Relaxed structures: CaSn2S3

In CaSn2S3, a fraction x of the S atoms was replaced by Se. Every composition used one cell of 12 atoms with 6 of these sites, and the atoms and the lattice relaxed.

CaSn2S3 (I4/mmm), relaxed in optB88-vdW (VASP):
{"group": "I4/mmm", "cell": {"a": 4.095, "c": 17.458}, "sites": [["Ca", "2a", 0, 0, 0], ["S", "2b", 0, 0, 0.5], ["S", "4e", 0, 0, 0.1621], ["Sn", "4e", 0, 0, 0.3355]]}

CaSn2S3 (started in I4/mmm), relaxed in mBEEF (VASP):
{"group": "Fmmm", "cell": {"a": 5.799, "b": 5.803, "c": 17.516}, "sites": [["Ca", "4a", 0, 0, 0], ["S", "4b", 0, 0, 0.5], ["S", "8i", 0, 0, 0.1639], ["Sn", "8i", 0, 0, 0.334]]}

CaSn2S3 (I4/mmm), relaxed in HISS (our DFT code):
{"group": "I4/mmm", "cell": {"a": 4.08, "c": 17.393}, "sites": [["Ca", "2a", 0, 0, 0], ["S", "2b", 0, 0, 0.5], ["S", "4e", 0, 0, 0.1625], ["Sn", "4e", 0, 0, 0.3359]]}

CaSn2S3 (I4/mmm), relaxed in rev-vdW-DF2 (CP2K):
{"group": "I4/mmm", "cell": {"a": 4.126, "c": 17.598}, "sites": [["Ca", "2a", 0, 0, 0], ["S", "2b", 0, 0, 0.5], ["S", "4e", 0, 0, 0.1615], ["Sn", "4e", 0, 0, 0.3354]]}

Ca2Sn4SeS5 (Cmmm), unstable to distortion according to a learned potential, relaxed in r2SCAN (our DFT code):
{"group": "Cmmm", "cell": {"a": 5.815, "b": 17.532, "c": 5.815}, "sites": [["Ca", "2a", 0, 0, 0], ["Ca", "2c", 0, 0.5, 0.5], ["S", "2d", 0, 0, 0.5], ["S", "4i", 0, 0.1627, 0], ["S", "4j", 0, 0.3368, 0.5], ["Se", "2b", 0, 0.5, 0], ["Sn", "4i", 0, 0.3316, 0], ["Sn", "4j", 0, 0.1636, 0.5]]}

Ca2Sn4SeS5 (Cmmm), unstable to distortion according to a learned potential, relaxed in mBEEF (VASP):
{"group": "Cmmm", "cell": {"a": 5.838, "b": 17.609, "c": 5.849}, "sites": [["Ca", "2a", 0, 0, 0], ["Ca", "2c", 0, 0.5, 0.5], ["S", "2d", 0, 0, 0.5], ["S", "4i", 0, 0.1637, 0], ["S", "4j", 0, 0.3359, 0.5], ["Se", "2b", 0, 0.5, 0], ["Sn", "4i", 0, 0.333, 0], ["Sn", "4j", 0, 0.1659, 0.5]]}

Ca2Sn4SeS5 (Cmmm), unstable to distortion according to a learned potential, relaxed in HISS (our DFT code):
{"group": "Cmmm", "cell": {"a": 5.81, "b": 17.49, "c": 5.81}, "sites": [["Ca", "2a", 0, 0, 0], ["Ca", "2c", 0, 0.5, 0.5], ["S", "2d", 0, 0, 0.5], ["S", "4i", 0, 0.1629, 0], ["S", "4j", 0, 0.3366, 0.5], ["Se", "2b", 0, 0.5, 0], ["Sn", "4i", 0, 0.3316, 0], ["Sn", "4j", 0, 0.1636, 0.5]]}

Ca2Sn4SeS5 (Cmmm), unstable to distortion according to a learned potential, relaxed in HSE06 (our DFT code):
{"group": "Cmmm", "cell": {"a": 5.818, "b": 17.512, "c": 5.818}, "sites": [["Ca", "2a", 0, 0, 0], ["Ca", "2c", 0, 0.5, 0.5], ["S", "2d", 0, 0, 0.5], ["S", "4i", 0, 0.1631, 0], ["S", "4j", 0, 0.3363, 0.5], ["Se", "2b", 0, 0.5, 0], ["Sn", "4i", 0, 0.3313, 0], ["Sn", "4j", 0, 0.164, 0.5]]}

Ca2Sn4SeS5 (Cmmm), unstable to distortion according to a learned potential, relaxed in rev-vdW-DF2 (CP2K):
{"group": "Cmmm", "cell": {"a": 5.873, "b": 17.698, "c": 5.873}, "sites": [["Ca", "2a", 0, 0, 0], ["Ca", "2c", 0, 0.5, 0.5], ["S", "2d", 0, 0, 0.5], ["S", "4i", 0, 0.1613, 0], ["S", "4j", 0, 0.338, 0.5], ["Se", "2b", 0, 0.5, 0], ["Sn", "4i", 0, 0.3314, 0], ["Sn", "4j", 0, 0.1639, 0.5]]}

CaSn2Se2S (Amm2), relaxed in optB88-vdW (VASP):
{"group": "Amm2", "cell": {"a": 5.948, "b": 5.948, "c": 17.897}, "sites": [["Ca", "2a", 0, 0, 0.0045], ["Ca", "2b", 0.5, 0, 0.4996], ["S", "2a", 0, 0, 0.1622], ["S", "2b", 0.5, 0, 0.0009], ["Se", "2a", 0, 0, 0.4991], ["Se", "2a", 0, 0, 0.838], ["Se", "2b", 0.5, 0, 0.3352], ["Se", "2b", 0.5, 0, 0.664], ["Sn", "2a", 0, 0, 0.3297], ["Sn", "2a", 0, 0, 0.6653], ["Sn", "2b", 0.5, 0, 0.161], ["Sn", "2b", 0.5, 0, 0.8404]]}

CaSn2Se2S (Amm2), relaxed in r2SCAN (our DFT code):
{"group": "Amm2", "cell": {"a": 5.929, "b": 5.929, "c": 17.855}, "sites": [["Ca", "2a", 0, 0, 0.0044], ["Ca", "2b", 0.5, 0, 0.4995], ["S", "2a", 0, 0, 0.1631], ["S", "2b", 0.5, 0, 0.0007], ["Se", "2a", 0, 0, 0.4995], ["Se", "2a", 0, 0, 0.8376], ["Se", "2b", 0.5, 0, 0.3346], ["Se", "2b", 0.5, 0, 0.6641], ["Sn", "2a", 0, 0, 0.3299], ["Sn", "2a", 0, 0, 0.6649], ["Sn", "2b", 0.5, 0, 0.1609], ["Sn", "2b", 0.5, 0, 0.8408]]}

CaSn2Se2S (Amm2), relaxed in mBEEF (VASP):
{"group": "Amm2", "cell": {"a": 5.938, "b": 5.944, "c": 17.941}, "sites": [["Ca", "2a", 0, 0, 0.996], ["Ca", "2b", 0.5, 0, 0.5007], ["S", "2a", 0, 0, 0.8365], ["S", "2b", 0.5, 0, 0.9998], ["Se", "2a", 0, 0, 0.1634], ["Se", "2a", 0, 0, 0.5006], ["Se", "2b", 0.5, 0, 0.3356], ["Se", "2b", 0.5, 0, 0.666], ["Sn", "2a", 0, 0, 0.3352], ["Sn", "2a", 0, 0, 0.6684], ["Sn", "2b", 0.5, 0, 0.1598], ["Sn", "2b", 0.5, 0, 0.838]]}

CaSn2Se2S (Amm2), relaxed in HISS (our DFT code):
{"group": "Amm2", "cell": {"a": 5.919, "b": 5.919, "c": 17.813}, "sites": [["Ca", "2a", 0, 0, 0.0045], ["Ca", "2b", 0.5, 0, 0.4996], ["S", "2a", 0, 0, 0.1635], ["S", "2b", 0.5, 0, 0.0006], ["Se", "2a", 0, 0, 0.4996], ["Se", "2a", 0, 0, 0.8371], ["Se", "2b", 0.5, 0, 0.3341], ["Se", "2b", 0.5, 0, 0.6647], ["Sn", "2a", 0, 0, 0.3295], ["Sn", "2a", 0, 0, 0.6649], ["Sn", "2b", 0.5, 0, 0.1612], ["Sn", "2b", 0.5, 0, 0.8406]]}

CaSn2Se2S (Amm2), relaxed in HSE06 (our DFT code):
{"group": "Amm2", "cell": {"a": 5.929, "b": 5.928, "c": 17.833}, "sites": [["Ca", "2a", 0, 0, 0.0045], ["Ca", "2b", 0.5, 0, 0.4997], ["S", "2a", 0, 0, 0.1635], ["S", "2b", 0.5, 0, 0.0008], ["Se", "2a", 0, 0, 0.4994], ["Se", "2a", 0, 0, 0.837], ["Se", "2b", 0.5, 0, 0.3342], ["Se", "2b", 0.5, 0, 0.665], ["Sn", "2a", 0, 0, 0.3294], ["Sn", "2a", 0, 0, 0.6652], ["Sn", "2b", 0.5, 0, 0.1612], ["Sn", "2b", 0.5, 0, 0.8402]]}

CaSn2Se2S (Amm2), relaxed in rev-vdW-DF2 (CP2K):
{"group": "Amm2", "cell": {"a": 5.989, "b": 5.989, "c": 18.028}, "sites": [["Ca", "2a", 0, 0, 0.9956], ["Ca", "2b", 0.5, 0, 0.5004], ["S", "2a", 0, 0, 0.8384], ["S", "2b", 0.5, 0, 0.9991], ["Se", "2a", 0, 0, 0.1615], ["Se", "2a", 0, 0, 0.5009], ["Se", "2b", 0.5, 0, 0.3364], ["Se", "2b", 0.5, 0, 0.6643], ["Sn", "2a", 0, 0, 0.3346], ["Sn", "2a", 0, 0, 0.6703], ["Sn", "2b", 0.5, 0, 0.1599], ["Sn", "2b", 0.5, 0, 0.8388]]}

Ca2Sn4Se5S (Cmmm), relaxed in r2SCAN (our DFT code):
{"group": "Cmmm", "cell": {"a": 5.963, "b": 17.977, "c": 5.963}, "sites": [["Ca", "2a", 0, 0, 0], ["Ca", "2c", 0, 0.5, 0.5], ["S", "2d", 0, 0, 0.5], ["Se", "2b", 0, 0.5, 0], ["Se", "4i", 0, 0.1636, 0], ["Se", "4j", 0, 0.3358, 0.5], ["Sn", "4i", 0, 0.3346, 0], ["Sn", "4j", 0, 0.16, 0.5]]}

Ca2Sn4Se5S (Cmmm), relaxed in mBEEF (VASP):
{"group": "Cmmm", "cell": {"a": 5.968, "b": 18.088, "c": 5.966}, "sites": [["Ca", "2a", 0, 0, 0], ["Ca", "2c", 0, 0.5, 0.5], ["S", "2d", 0, 0, 0.5], ["Se", "2b", 0, 0.5, 0], ["Se", "4i", 0, 0.1641, 0], ["Se", "4j", 0, 0.3355, 0.5], ["Sn", "4i", 0, 0.3353, 0], ["Sn", "4j", 0, 0.1603, 0.5]]}

Ca2Sn4Se5S (Cmmm), relaxed in HISS (our DFT code):
{"group": "Cmmm", "cell": {"a": 5.951, "b": 17.936, "c": 5.951}, "sites": [["Ca", "2a", 0, 0, 0], ["Ca", "2c", 0, 0.5, 0.5], ["S", "2d", 0, 0, 0.5], ["Se", "2b", 0, 0.5, 0], ["Se", "4i", 0, 0.1641, 0], ["Se", "4j", 0, 0.3353, 0.5], ["Sn", "4i", 0, 0.3344, 0], ["Sn", "4j", 0, 0.1603, 0.5]]}

Ca2Sn4Se5S (Cmmm), relaxed in HSE06 (our DFT code):
{"group": "Cmmm", "cell": {"a": 5.961, "b": 17.956, "c": 5.961}, "sites": [["Ca", "2a", 0, 0, 0], ["Ca", "2c", 0, 0.5, 0.5], ["S", "2d", 0, 0, 0.5], ["Se", "2b", 0, 0.5, 0], ["Se", "4i", 0, 0.1641, 0], ["Se", "4j", 0, 0.3352, 0.5], ["Sn", "4i", 0, 0.3343, 0], ["Sn", "4j", 0, 0.1604, 0.5]]}

Ca2Sn4Se5S (Cmmm), relaxed in rev-vdW-DF2 (CP2K):
{"group": "Cmmm", "cell": {"a": 6.025, "b": 18.15, "c": 6.025}, "sites": [["Ca", "2a", 0, 0, 0], ["Ca", "2c", 0, 0.5, 0.5], ["S", "2d", 0, 0, 0.5], ["Se", "2b", 0, 0.5, 0], ["Se", "4i", 0, 0.1628, 0], ["Se", "4j", 0, 0.3364, 0.5], ["Sn", "4i", 0, 0.334, 0], ["Sn", "4j", 0, 0.1608, 0.5]]}

CaSn2Se3 (I4/mmm), relaxed in PBEsol (our DFT code):
{"group": "I4/mmm", "cell": {"a": 4.191, "c": 17.88}, "sites": [["Ca", "2a", 0, 0, 0], ["Se", "2b", 0, 0, 0.5], ["Se", "4e", 0, 0, 0.165], ["Sn", "4e", 0, 0, 0.3348]]}

CaSn2Se3 (I4/mmm), relaxed in optB88-vdW (VASP):
{"group": "I4/mmm", "cell": {"a": 4.254, "c": 18.136}, "sites": [["Ca", "2a", 0, 0, 0], ["Se", "2b", 0, 0, 0.5], ["Se", "4e", 0, 0, 0.1638], ["Sn", "4e", 0, 0, 0.3348]]}

CaSn2Se3 (I4/mmm), relaxed in r2SCAN (our DFT code):
{"group": "I4/mmm", "cell": {"a": 4.239, "c": 18.084}, "sites": [["Ca", "2a", 0, 0, 0], ["Se", "2b", 0, 0, 0.5], ["Se", "4e", 0, 0, 0.1644], ["Sn", "4e", 0, 0, 0.335]]}

CaSn2Se3 (started in I4/mmm), relaxed in mBEEF (VASP):
{"group": "Fmmm", "cell": {"a": 5.999, "b": 6.0, "c": 18.179}, "sites": [["Ca", "4a", 0, 0, 0], ["Se", "4b", 0, 0, 0.5], ["Se", "8i", 0, 0, 0.1648], ["Sn", "8i", 0, 0, 0.3351]]}

CaSn2Se3 (I4/mmm), relaxed in HISS (our DFT code):
{"group": "I4/mmm", "cell": {"a": 4.231, "c": 18.045}, "sites": [["Ca", "2a", 0, 0, 0], ["Se", "2b", 0, 0, 0.5], ["Se", "4e", 0, 0, 0.165], ["Sn", "4e", 0, 0, 0.3347]]}

CaSn2Se3 (I4/mmm), relaxed in HSE06 (our DFT code):
{"group": "I4/mmm", "cell": {"a": 4.238, "c": 18.065}, "sites": [["Ca", "2a", 0, 0, 0], ["Se", "2b", 0, 0, 0.5], ["Se", "4e", 0, 0, 0.165], ["Sn", "4e", 0, 0, 0.3346]]}

CaSn2Se3 (I4/mmm), relaxed in rev-vdW-DF2 (CP2K):
{"group": "I4/mmm", "cell": {"a": 4.282, "c": 18.26}, "sites": [["Ca", "2a", 0, 0, 0], ["Se", "2b", 0, 0, 0.5], ["Se", "4e", 0, 0, 0.1633], ["Sn", "4e", 0, 0, 0.3347]]}
